Relaxed structures: Ge2COS

In Ge2COS, a fraction x of the Ge atoms was replaced by Si. Every composition used one cell of 10 atoms with 4 of these sites, and the atoms and the lattice relaxed.

Ge2COS (Cc), relaxed in PBE (GPAW):
{"group": "Cc", "cell": {"a": 9.795, "b": 6.495, "c": 5.751, "beta": 92.05}, "sites": [["C", "4a", 0.1917, 0.1242, 0.6216], ["Ge", "4a", 0.1552, 0.116, 0.2944], ["Ge", "4a", 0.3259, 0.3051, 0.7429], ["O", "4a", 0.0021, 0.2516, 0.1877], ["S", "4a", 0.325, 0.3457, 0.1462]]}

Si2COS (Cc), relaxed in PBE (GPAW):
{"group": "Cc", "cell": {"a": 9.396, "b": 6.252, "c": 5.509, "beta": 93.26}, "sites": [["C", "4a", 0.2988, 0.3834, 0.8848], ["O", "4a", 0.4998, 0.2699, 0.294], ["S", "4a", 0.1861, 0.148, 0.3609], ["Si", "4a", 0.1721, 0.1982, 0.7589], ["Si", "4a", 0.3431, 0.385, 0.2087]]}
